Relaxed structures: YBa2Cu3O7

The amount of N in YBa2Cu3O7 was varied, by putting it in place of one O atom (site 2 of 4) in cells of 26 and 13 atoms. In each cell the atoms and the lattice relaxed.

N substituting for O (site 2 of 4) in YBa2Cu3O7 (Pmmm), 7.14% N, relaxed in r2SCAN (VASP):
26
Lattice="-3.7757 3.9172 0 -3.7757 -3.9172 0 3.7757 0 11.6365" pbc="T T T"
O -3.776 -1.959 0.003
O -3.776 1.959 0.003
O -3.78 0 1.858
O 0.004 0 1.858
Ba -1.888 -1.956 2.104
Ba -1.888 1.956 2.104
Cu -3.787 0 4.092
Cu 0.012 0 4.092
O -3.776 -1.959 4.395
O -5.664 0 4.407
O -1.888 0 4.371
O -3.776 1.959 4.395
Y -1.888 -1.902 5.821
Y -1.888 1.902 5.821
N 1.888 0 7.114
O -1.888 0 7.234
O 0 -1.959 7.292
O 0 1.959 7.292
Cu -3.841 0 7.578
Cu 0.065 0 7.578
Ba -1.888 -1.932 9.541
Ba -1.888 1.932 9.541
O -3.806 0 9.76
O 0.03 0 9.76
Cu 0.009 0 11.631
Cu 3.767 0 11.631

N substituting for O (site 2 of 4) in YBa2Cu3O7 (Pmmm), 7.14% N, relaxed in PBEsol (VASP):
26
Lattice="-3.7427 3.9103 0 -3.7427 -3.9103 0 3.7427 0 11.5138" pbc="T T T"
O -3.743 -1.955 0.007
O -3.743 1.955 0.007
O -3.753 0 1.859
O 0.01 0 1.859
Ba -1.871 -1.95 2.074
Ba -1.871 1.95 2.074
Cu -3.759 0 4.019
Cu 0.016 0 4.019
O -3.743 -1.955 4.331
O -1.871 0 4.327
O -3.743 1.955 4.331
O -5.614 0 4.403
Y -1.871 -1.886 5.756
Y -1.871 1.886 5.756
N 1.871 0 7.046
O 0 -1.955 7.214
O -1.871 0 7.164
O 0 1.955 7.214
Cu -3.812 0 7.516
Cu 0.069 0 7.516
Ba -1.871 -1.927 9.441
Ba -1.871 1.927 9.441
O -3.774 0 9.643
O 0.032 0 9.643
Cu 0.01 0 11.51
Cu 3.733 0 11.51

N substituting for O (site 2 of 4) in YBa2Cu3O7 (Pmmm), 14.3% N, relaxed in r2SCAN (VASP):
13
Lattice="3.7497 0 0 0 3.9256 0 0 0 11.7301" pbc="T T T"
Cu 0 0 0.001
O 0 1.963 0.015
O 0 0 1.866
Ba 1.875 1.963 2.108
Cu 0 0 4.104
O 1.875 0 4.425
O 0 1.963 4.394
Y 1.875 1.963 5.828
N 1.875 0 7.273
O 0 1.963 7.349
Cu 0 0 7.669
Ba 1.875 1.963 9.617
O 0 0 9.868

N substituting for O (site 2 of 4) in YBa2Cu3O7 (Pmmm), 14.3% N, relaxed in PBEsol (VASP):
13
Lattice="3.7057 0 0 0 3.9307 0 0 0 11.6043" pbc="T T T"
Cu 0 0 0.001
O 0 1.965 0.014
O 0 0 1.866
Ba 1.853 1.965 2.07
Cu 0 0 4.03
O 0 1.965 4.323
O 1.853 0 4.419
Y 1.853 1.965 5.759
N 1.853 0 7.208
O 0 1.965 7.269
Cu 0 0 7.604
Ba 1.853 1.965 9.518
O 0 0 9.742
